Relaxed structures: Ni7B3

One point defect at a time was put into Ni7B3: B vacancy; B-on-Ni antisite (site 2 of 3); C interstitial. The perfect cell has 40 atoms. Its lattice was held, and the atoms relaxed.

Ni7B3 (P63mc), relaxed in r2SCAN+rVV10:
{"group": "P6_3mc", "cell": {"a": 6.905, "c": 4.296}, "sites": [["B", "6c", 0.1889, 0.3779, 0.2261], ["Ni", "2b", "1/3", "2/3", 0.999], ["Ni", "6c", 0.0877, 0.5438, 0.4987], ["Ni", "6c", 0.1237, 0.2474, 0.8021]]}

A neutral B vacancy in Ni7B3 (P63mc), 40-atom cell, relaxed in r2SCAN:
39
Lattice="6.9235 0 0 -3.4618 5.9959 0 0 0 8.6173" pbc="T T T"
Ni 3.517 0.52 0.003
Ni 4.77 2.69 0.003
Ni -0.018 4.008 0.011
B -0.034 2.278 0.992
B 1.472 4.886 0.992
Ni 1.27 0.729 1.225
Ni 3.466 4.531 1.225
Ni 5.633 0.745 1.342
Ni 3.476 1.99 2.124
Ni -1.305 3.312 2.143
Ni 1.265 3.267 2.129
Ni -0.06 5.47 2.143
B 1.972 1.092 3.043
B 3.502 3.742 3.043
B 4.968 1.129 3.167
Ni 0.016 1.506 3.435
Ni 2.166 5.229 3.435
Ni -2.2 5.267 3.508
Ni 3.436 0.531 4.294
Ni 2.191 2.732 4.267
Ni 4.72 2.755 4.294
Ni -0.017 4.007 4.307
B 0.019 2.262 5.269
B 1.512 4.848 5.269
B -1.51 4.869 5.318
Ni 5.641 0.741 5.571
Ni 1.295 0.753 5.671
Ni 3.457 4.498 5.671
Ni 1.262 3.268 6.446
Ni 3.436 2.013 6.485
Ni -1.278 3.239 6.461
Ni 0.018 5.483 6.461
B 4.964 1.131 7.386
B 1.965 1.084 7.53
B 3.506 3.752 7.53
Ni -0.007 1.488 7.77
Ni -2.096 5.207 7.797
Ni 2.17 5.258 7.77
Ni 2.171 2.744 8.6

A neutral B vacancy in Ni7B3 (P63mc), 40-atom cell, relaxed in PBEsol:
39
Lattice="6.9091 0 0 -3.4546 5.9835 0 0 0 8.5908" pbc="T T T"
Ni 3.511 0.52 0.008
Ni 4.76 2.683 0.008
Ni -0.021 4.001 0.012
B -0.029 2.272 0.99
B 1.472 4.873 0.99
Ni 1.27 0.72 1.218
Ni 3.466 4.523 1.218
Ni 5.627 0.74 1.333
Ni 3.47 1.985 2.114
Ni -1.304 3.308 2.14
Ni 1.265 3.258 2.131
Ni -0.062 5.459 2.14
B 1.969 1.094 3.037
B 3.491 3.731 3.037
B 4.956 1.128 3.157
Ni 0.015 1.5 3.417
Ni 2.163 5.221 3.417
Ni -2.199 5.259 3.493
Ni 3.428 0.53 4.288
Ni 2.184 2.728 4.263
Ni 4.71 2.75 4.288
Ni -0.019 4 4.287
B 0.018 2.261 5.251
B 1.505 4.837 5.251
B -1.506 4.858 5.303
Ni 5.632 0.737 5.546
Ni 1.287 0.75 5.647
Ni 3.449 4.494 5.647
Ni -1.275 3.232 6.448
Ni 1.258 3.263 6.436
Ni 0.018 5.472 6.448
Ni 3.427 2.011 6.458
B 4.951 1.13 7.361
B 1.963 1.084 7.504
B 3.498 3.741 7.504
Ni -0.006 1.479 7.742
Ni 2.171 5.249 7.742
Ni -2.094 5.198 7.768
Ni 2.167 2.738 8.581

A neutral B vacancy in Ni7B3 (P63mc), 40-atom cell, relaxed in r2SCAN+rVV10:
39
Lattice="6.9054 0 0 -3.4527 5.9803 0 0 0 8.5918" pbc="T T T"
Ni 3.508 0.519 0.007
Ni 4.757 2.683 0.007
Ni -0.021 3.999 0.01
B -0.03 2.271 0.99
B 1.471 4.871 0.99
Ni 1.268 0.721 1.218
Ni 3.463 4.521 1.218
Ni 5.62 0.742 1.335
Ni 3.468 1.985 2.115
Ni -1.303 3.307 2.139
Ni 1.264 3.257 2.129
Ni -0.063 5.455 2.139
B 1.967 1.092 3.034
B 3.491 3.731 3.034
B 4.954 1.127 3.159
Ni 0.016 1.502 3.421
Ni 2.16 5.216 3.421
Ni -2.197 5.255 3.494
Ni 3.426 0.529 4.285
Ni 2.185 2.725 4.261
Ni 4.708 2.749 4.285
Ni -0.017 3.997 4.289
B 0.019 2.258 5.253
B 1.507 4.835 5.253
B -1.505 4.856 5.301
Ni 5.626 0.738 5.55
Ni 1.289 0.75 5.651
Ni 3.448 4.489 5.651
Ni -1.275 3.231 6.446
Ni 1.259 3.26 6.433
Ni 0.017 5.468 6.446
Ni 3.426 2.009 6.46
B 4.95 1.129 7.363
B 1.961 1.082 7.506
B 3.496 3.741 7.506
Ni -0.006 1.482 7.745
Ni 2.166 5.245 7.745
Ni -2.09 5.194 7.775
Ni 2.165 2.737 8.58

A neutral B-on-Ni antisite (site 2 of 3) in Ni7B3 (P63mc), 40-atom cell, relaxed in r2SCAN:
40
Lattice="6.9235 0 0 -3.4618 5.9959 0 0 0 8.6173" pbc="T T T"
Ni 3.425 0.505 0.033
Ni 2.212 2.72 0.006
Ni 4.738 2.777 0.033
Ni 0.011 3.991 0.019
B -1.499 4.863 0.934
B 0.002 2.278 1.016
B 1.49 4.856 1.016
Ni 5.625 0.75 1.258
Ni 1.293 0.75 1.395
Ni 3.458 4.502 1.395
Ni 3.414 2.026 2.247
Ni -1.306 3.302 2.208
Ni 1.226 3.289 2.157
Ni -0.051 5.476 2.208
B -2.793 5.61 3.023
B 4.941 1.144 3.083
B 1.959 0.794 3.367
B 3.753 3.903 3.367
Ni -0.012 1.501 3.459
Ni 2.156 5.256 3.459
B -1.65 4.95 4.203
Ni 2.251 2.697 4.266
Ni 0.053 3.967 4.344
Ni 3.6 0.477 4.393
Ni 4.849 2.64 4.393
B -0.017 2.244 5.35
B 1.51 4.889 5.35
Ni 1.311 0.687 5.54
Ni 3.522 4.517 5.54
Ni 5.68 0.718 5.767
Ni 1.34 3.224 6.436
Ni 3.532 1.958 6.494
Ni -1.26 3.316 6.505
Ni -0.04 5.429 6.505
B 1.998 1.099 7.371
B 3.509 3.716 7.371
B 5.001 1.11 7.591
Ni 0.057 1.514 7.788
Ni 2.179 5.19 7.788
Ni -2.23 5.285 7.805

A neutral B-on-Ni antisite (site 2 of 3) in Ni7B3 (P63mc), 40-atom cell, relaxed in PBEsol:
40
Lattice="6.9091 0 0 -3.4546 5.9835 0 0 0 8.5908" pbc="T T T"
Ni 3.419 0.503 0.042
Ni 2.205 2.716 0.013
Ni 4.728 2.771 0.042
Ni 0.007 3.985 0.014
B -1.503 4.857 0.938
B -0.01 2.279 1.013
B 1.476 4.852 1.013
Ni 5.618 0.746 1.253
Ni 1.285 0.757 1.378
Ni 3.442 4.492 1.378
Ni 3.404 2.024 2.237
Ni -1.309 3.302 2.216
Ni 1.22 3.284 2.156
Ni -0.06 5.466 2.216
B -2.777 5.593 2.988
B 4.933 1.141 3.076
B 1.959 0.798 3.351
Ni -0.009 1.495 3.446
B 3.743 3.888 3.351
Ni 2.156 5.243 3.446
B -1.646 4.939 4.187
Ni 2.25 2.69 4.258
Ni 0.058 3.956 4.335
Ni 3.595 0.475 4.388
Ni 4.841 2.633 4.388
B -0.012 2.238 5.336
B 1.511 4.875 5.336
Ni 1.311 0.678 5.518
Ni 3.523 4.509 5.518
Ni 5.677 0.711 5.743
Ni 1.342 3.214 6.423
Ni 3.529 1.951 6.47
Ni -1.258 3.311 6.49
Ni -0.042 5.417 6.49
B 1.996 1.099 7.35
B 3.5 3.705 7.35
B 4.99 1.108 7.568
Ni 0.055 1.51 7.757
Ni 2.175 5.181 7.757
Ni -2.229 5.276 7.777

A neutral B-on-Ni antisite (site 2 of 3) in Ni7B3 (P63mc), 40-atom cell, relaxed in r2SCAN+rVV10:
40
Lattice="6.9054 0 0 -3.4527 5.9803 0 0 0 8.5918" pbc="T T T"
Ni 3.418 0.502 0.038
Ni 2.206 2.713 0.011
Ni 4.726 2.769 0.038
Ni 0.011 3.98 0.014
B -1.496 4.851 0.931
B -0.002 2.274 1.013
B 1.483 4.845 1.013
Ni 5.611 0.747 1.254
Ni 1.288 0.751 1.383
Ni 3.447 4.489 1.383
Ni 3.403 2.022 2.236
Ni -1.305 3.297 2.208
Ni 1.223 3.281 2.156
Ni -0.055 5.462 2.208
B -2.783 5.594 3.007
B 4.928 1.141 3.074
B 1.956 0.798 3.353
Ni -0.011 1.498 3.447
B 3.739 3.888 3.353
Ni 2.15 5.241 3.447
B -1.643 4.936 4.194
Ni 2.246 2.69 4.258
Ni 0.056 3.955 4.331
Ni 3.591 0.476 4.385
Ni 4.836 2.633 4.385
B -0.014 2.237 5.336
B 1.508 4.874 5.336
Ni 1.309 0.682 5.522
Ni 3.517 4.506 5.522
Ni 5.668 0.714 5.746
Ni 1.338 3.214 6.423
Ni 3.524 1.952 6.471
Ni -1.257 3.31 6.488
Ni -0.043 5.414 6.488
B 1.994 1.097 7.351
B 3.499 3.705 7.351
B 4.987 1.107 7.567
Ni 0.055 1.51 7.761
Ni 2.173 5.177 7.761
Ni -2.226 5.272 7.779

A neutral C interstitial in Ni7B3 (P63mc), 40-atom cell, relaxed in r2SCAN:
{"group": "P3m1", "cell": {"a": 6.924, "c": 8.617}, "sites": [["B", "3d", 0.1895, 0.379, 0.6122], ["B", "3d", 0.1937, 0.3873, 0.1175], ["B", "3d", 0.3776, 0.1888, 0.3707], ["B", "3d", 0.3857, 0.1929, 0.8552], ["C", "1a", 0, 0, 0.0284], ["Ni", "1b", "1/3", "2/3", 0.4999], ["Ni", "1b", "1/3", "2/3", 0.9986], ["Ni", "1c", "2/3", "1/3", 0.2539], ["Ni", "1c", "2/3", "1/3", 0.7432], ["Ni", "3d", 0.0866, 0.5433, 0.2506], ["Ni", "3d", 0.088, 0.544, 0.7475], ["Ni", "3d", 0.124, 0.248, 0.4017], ["Ni", "3d", 0.1258, 0.2516, 0.9009], ["Ni", "3d", 0.245, 0.1225, 0.6482], ["Ni", "3d", 0.2573, 0.1286, 0.1526], ["Ni", "3d", 0.5435, 0.0871, 0.5001], ["Ni", "3d", 0.545, 0.0901, 0.9966]]}

A neutral C interstitial in Ni7B3 (P63mc), 40-atom cell, relaxed in PBEsol:
{"group": "P3m1", "cell": {"a": 6.909, "c": 8.591}, "sites": [["B", "3d", 0.1896, 0.3792, 0.6122], ["B", "3d", 0.1932, 0.3865, 0.1171], ["B", "3d", 0.3779, 0.1889, 0.3711], ["B", "3d", 0.3857, 0.1928, 0.8554], ["C", "1a", 0, 0, 0.0284], ["Ni", "1b", "1/3", "2/3", 0.4992], ["Ni", "1b", "1/3", "2/3", 0.998], ["Ni", "1c", "2/3", "1/3", 0.2537], ["Ni", "1c", "2/3", "1/3", 0.7428], ["Ni", "3d", 0.0867, 0.5434, 0.2511], ["Ni", "3d", 0.0878, 0.5439, 0.7484], ["Ni", "3d", 0.1238, 0.2477, 0.401], ["Ni", "3d", 0.1255, 0.251, 0.8996], ["Ni", "3d", 0.2446, 0.1223, 0.6473], ["Ni", "3d", 0.2572, 0.1286, 0.1528], ["Ni", "3d", 0.5434, 0.0868, 0.5009], ["Ni", "3d", 0.545, 0.0899, 0.9976]]}

A neutral C interstitial in Ni7B3 (P63mc), 40-atom cell, relaxed in r2SCAN+rVV10:
{"group": "P3m1", "cell": {"a": 6.905, "c": 8.592}, "sites": [["B", "3d", 0.1895, 0.3791, 0.6121], ["B", "3d", 0.1936, 0.3873, 0.1174], ["B", "3d", 0.3778, 0.1889, 0.3708], ["B", "3d", 0.3858, 0.1929, 0.8553], ["C", "1a", 0, 0, 0.0281], ["Ni", "1b", "1/3", "2/3", 0.4994], ["Ni", "1b", "1/3", "2/3", 0.998], ["Ni", "1c", "2/3", "1/3", 0.2534], ["Ni", "1c", "2/3", "1/3", 0.7428], ["Ni", "3d", 0.0866, 0.5433, 0.2511], ["Ni", "3d", 0.088, 0.544, 0.748], ["Ni", "3d", 0.1239, 0.2479, 0.4013], ["Ni", "3d", 0.1259, 0.2519, 0.9002], ["Ni", "3d", 0.2449, 0.1224, 0.6478], ["Ni", "3d", 0.2575, 0.1288, 0.1525], ["Ni", "3d", 0.5435, 0.087, 0.5006], ["Ni", "3d", 0.5449, 0.0899, 0.9973]]}
